Relaxed structures: Co2AlGe

In Co2AlGe, one Ge atom in 8 was replaced by Si or In. All runs used one cell of 32 atoms, in which the atoms and the lattice relaxed.

Co2AlGe (P4/mmm), relaxed in r2SCAN:
{"group": "P4/mmm", "cell": {"a": 3.818, "c": 3.136}, "sites": [["Al", "1a", 0, 0, 0], ["Co", "2e", 0, 0.5, 0.5], ["Ge", "1c", 0.5, 0.5, 0]]}

Co2AlGe (P4/mmm), relaxed in PBEsol:
{"group": "P4/mmm", "cell": {"a": 3.832, "c": 3.103}, "sites": [["Al", "1a", 0, 0, 0], ["Co", "2e", 0, 0.5, 0.5], ["Ge", "1c", 0.5, 0.5, 0]]}

Co2AlGe (P4/mmm), relaxed in HSE06:
{"group": "P4/mmm", "cell": {"a": 3.809, "c": 3.107}, "sites": [["Al", "1a", 0, 0, 0], ["Co", "2e", 0, 0.5, 0.5], ["Ge", "1c", 0.5, 0.5, 0]]}

Si substituting for Ge in Co2AlGe (P4/mmm), 1 in 8, relaxed in r2SCAN:
{"group": "I4/mmm", "cell": {"a": 7.625, "c": 12.487}, "sites": [["Al", "8f", 0.25, 0.25, 0.25], ["Al", "8h", 0.2491, 0.2491, 0.5], ["Co", "16n", 0, 0.2471, 0.3778], ["Co", "16n", 0, 0.2504, 0.1251], ["Ge", "2a", 0, 0, 0], ["Ge", "4c", 0, 0.5, 0], ["Ge", "4d", 0, 0.5, 0.25], ["Ge", "4e", 0, 0, 0.2511], ["Si", "2b", 0, 0, 0.5]]}

Si substituting for Ge in Co2AlGe (P4/mmm), 1 in 8, relaxed in PBEsol:
{"group": "I4/mmm", "cell": {"a": 7.652, "c": 12.365}, "sites": [["Al", "8f", 0.25, 0.25, 0.25], ["Al", "8h", 0.2493, 0.2493, 0], ["Co", "16n", 0, 0.2472, 0.1222], ["Co", "16n", 0, 0.2503, 0.3749], ["Ge", "2b", 0, 0, 0.5], ["Ge", "4c", 0, 0.5, 0], ["Ge", "4d", 0, 0.5, 0.25], ["Ge", "4e", 0, 0, 0.2489], ["Si", "2a", 0, 0, 0]]}

Si substituting for Ge in Co2AlGe (P4/mmm), 1 in 8, relaxed in HSE06:
{"group": "I4/mmm", "cell": {"a": 7.603, "c": 12.388}, "sites": [["Al", "8f", 0.25, 0.25, 0.25], ["Al", "8h", 0.2492, 0.2492, 0.5], ["Co", "16n", 0, 0.2472, 0.3778], ["Co", "16n", 0, 0.2503, 0.1252], ["Ge", "2a", 0, 0, 0], ["Ge", "4c", 0, 0.5, 0], ["Ge", "4d", 0, 0.5, 0.25], ["Ge", "4e", 0, 0, 0.2513], ["Si", "2b", 0, 0, 0.5]]}

In substituting for Ge in Co2AlGe (P4/mmm), 1 in 8, spin-polarized, relaxed in r2SCAN (doubtful: the cells may be in different spin or electronic states, so their differences needn't come from the stated change):
{"group": "I4/mmm", "cell": {"a": 8.063, "c": 11.575}, "sites": [["Al", "8f", 0.25, 0.25, 0.25], ["Al", "8h", 0.249, 0.249, 0], ["Co", "16n", 0, 0.2476, 0.1253], ["Co", "16n", 0, 0.2604, 0.371], ["Ge", "2a", 0, 0, 0], ["Ge", "4c", 0, 0.5, 0], ["Ge", "4d", 0, 0.5, 0.25], ["Ge", "4e", 0, 0, 0.2511], ["In", "2b", 0, 0, 0.5]]}

In substituting for Ge in Co2AlGe (P4/mmm), 1 in 8, spin-polarized, relaxed in PBEsol (doubtful: the cells may be in different spin or electronic states, so their differences needn't come from the stated change):
{"group": "I4/mmm", "cell": {"a": 8.039, "c": 11.533}, "sites": [["Al", "8f", 0.25, 0.25, 0.25], ["Al", "8h", 0.2494, 0.2494, 0], ["Co", "16n", 0, 0.247, 0.1251], ["Co", "16n", 0, 0.2609, 0.3707], ["Ge", "2a", 0, 0, 0], ["Ge", "4c", 0, 0.5, 0], ["Ge", "4d", 0, 0.5, 0.25], ["Ge", "4e", 0, 0, 0.2514], ["In", "2b", 0, 0, 0.5]]}

In substituting for Ge in Co2AlGe (P4/mmm), 1 in 8, spin-polarized, relaxed in HSE06 (doubtful):
{"group": "I4/mmm", "cell": {"a": 8.086, "c": 11.573}, "sites": [["Al", "8f", 0.25, 0.25, 0.25], ["Al", "8h", 0.2486, 0.2486, 0], ["Co", "16n", 0, 0.2485, 0.1255], ["Co", "16n", 0, 0.2599, 0.3711], ["Ge", "2a", 0, 0, 0], ["Ge", "4c", 0, 0.5, 0], ["Ge", "4d", 0, 0.5, 0.25], ["Ge", "4e", 0, 0, 0.2504], ["In", "2b", 0, 0, 0.5]]}
